Relaxed structures: Pt2AgB

Films of Pt2AgB were cut with (100) or (110) faces. Each has the bulk's composition, and bare surfaces. Indices refer to the conventional cell of the ordered crystal (P21/m). The in-plane lattice was held at the bulk's, and all atoms relaxed.

The (100) surface of Pt2AgB (P21/m), 11.2 Å film, relaxed in r2SCAN:
32
Lattice="5.598 0 0 0 7.0103 0 0 0 23.3022" pbc="T T F"
Pt 0.009 4.979 6.528
Pt 2.79 4.979 6.528
B 4.199 3.564 6.96
Ag 4.199 0.291 7.333
Ag 1.4 0.327 7.417
B 1.4 4.299 7.932
Pt 2.804 2.644 8.278
Pt 5.593 2.644 8.278
Pt 0 5.413 9.311
Pt 2.799 5.413 9.311
B 4.199 3.705 9.599
Ag 4.199 0.801 10.195
Ag 1.4 0.925 10.232
B 1.4 4.958 10.87
Pt 0.003 3.271 11.207
Pt 2.796 3.271 11.207
Pt 2.802 6.1 12.095
Pt 5.595 6.1 12.095
B 4.199 4.412 12.433
Ag 4.199 1.435 13.07
Ag 1.4 1.56 13.108
B 1.4 5.665 13.703
Pt 0 3.958 13.992
Pt 2.799 3.958 13.992
Pt 0.005 6.727 15.024
Pt 2.794 6.727 15.024
B 4.199 5.072 15.37
Ag 4.199 2.033 15.885
Ag 1.4 2.07 15.969
B 1.4 5.806 16.342
Pt 2.808 4.391 16.774
Pt 5.589 4.391 16.774

The (100) surface of Pt2AgB (P21/m), 11.2 Å film, relaxed in PBEsol:
32
Lattice="5.584 0 0 0 6.9299 0 0 0 23.3022" pbc="T T F"
Pt 0.01 4.924 6.583
Pt 2.782 4.924 6.583
B 4.188 3.512 7.017
Ag 4.188 0.281 7.391
Ag 1.396 0.312 7.457
B 1.396 4.24 7.987
Pt 0 2.595 8.329
Pt 2.792 2.595 8.329
Pt 2.795 5.379 9.335
Pt 5.581 5.379 9.335
B 4.188 3.695 9.611
Ag 4.188 0.809 10.219
Ag 1.396 0.899 10.249
B 1.396 4.893 10.884
Pt 0.007 3.221 11.206
Pt 2.785 3.221 11.206
Pt 2.799 6.042 12.096
Pt 5.577 6.042 12.096
B 4.188 4.37 12.418
Ag 4.188 1.435 13.053
Ag 1.396 1.525 13.083
B 1.396 5.568 13.691
Pt 0.003 3.885 13.967
Pt 2.789 3.885 13.967
Pt 0 6.668 14.973
Pt 2.792 6.668 14.973
B 4.188 5.023 15.315
Ag 4.188 2.022 15.845
Ag 1.396 2.052 15.911
B 1.396 5.751 16.285
Pt 2.802 4.339 16.719
Pt 5.574 4.339 16.719

The (110) surface of Pt2AgB (P21/m), 12.5 Å film, relaxed in r2SCAN:
40
Lattice="7.0103 -0.003 0 -0.5929 6.2698 0 0 0 24.7012" pbc="T T F"
Ag -0.253 4.256 6.744
Pt 4.241 6.061 6.689
Pt 2.184 2.769 7.099
B 3.673 4.155 7.187
B 3.243 0.957 7.323
Ag 0.226 0.695 7.733
Pt 4.854 2.427 7.663
Pt 1.971 5.371 8.11
Pt 4.833 4.861 9.034
Ag 0.31 3.091 9.217
Pt 2.699 1.487 9.502
B 4.368 2.86 9.717
B 3.125 5.902 9.888
Pt 5.481 1.079 10.234
Ag 0.215 5.652 10.395
Pt 2.674 3.965 10.719
Pt 5.465 3.59 11.478
Ag 0.927 1.86 11.748
Pt 3.291 0.202 11.964
B 4.976 1.601 12.259
B 3.802 4.654 12.443
Pt 5.486 6.053 12.738
Ag 0.841 4.397 12.954
Pt 3.313 2.665 13.223
Pt 6.104 2.29 13.982
Ag 1.552 0.606 14.306
Pt 3.297 5.176 14.467
B 5.653 0.353 14.813
B 4.41 3.395 14.984
Pt 6.079 4.768 15.199
Ag 1.457 3.167 15.484
Pt 3.945 1.394 15.667
Pt 6.807 0.884 16.591
Pt 3.924 3.828 17.038
Ag 1.541 5.563 16.968
B 5.535 5.298 17.378
B 5.105 2.099 17.514
Pt 6.594 3.486 17.602
Pt 4.537 0.194 18.012
Ag 2.02 2.002 17.958

The (110) surface of Pt2AgB (P21/m), 12.5 Å film, relaxed in PBEsol:
40
Lattice="6.9299 -0.0048 0 -0.5876 6.2454 0 0 0 24.7012" pbc="T T F"
Pt 4.205 6.022 6.741
Ag -0.279 4.25 6.799
Pt 2.135 2.742 7.146
B 3.635 4.121 7.245
B 3.192 0.935 7.371
Pt 4.805 2.389 7.701
Ag 0.237 0.677 7.798
Pt 1.944 5.318 8.153
Pt 4.805 4.82 9.063
Ag 0.293 3.076 9.242
Pt 2.647 1.463 9.527
B 4.305 2.833 9.745
B 3.114 5.875 9.907
Pt 5.427 1.056 10.244
Ag 0.227 5.621 10.425
Pt 2.634 3.939 10.724
Pt 5.419 3.564 11.49
Ag 0.903 1.856 11.748
Pt 3.238 0.199 11.973
B 4.909 1.59 12.264
B 3.767 4.639 12.438
Pt 5.438 6.03 12.728
Ag 0.843 4.377 12.954
Pt 3.257 2.664 13.211
Pt 6.041 2.289 13.977
Ag 1.518 0.612 14.276
Pt 3.249 5.172 14.458
B 5.562 0.354 14.794
B 4.37 3.395 14.956
Pt 6.029 4.766 15.174
Ag 1.453 3.157 15.459
Pt 3.871 1.408 15.638
Pt 6.731 0.91 16.548
Ag 1.509 5.556 16.903
Pt 3.87 3.84 17.001
B 5.483 5.293 17.331
B 5.041 2.108 17.457
Pt 6.54 3.486 17.555
Ag 2.024 1.983 17.902
Pt 4.471 0.206 17.96
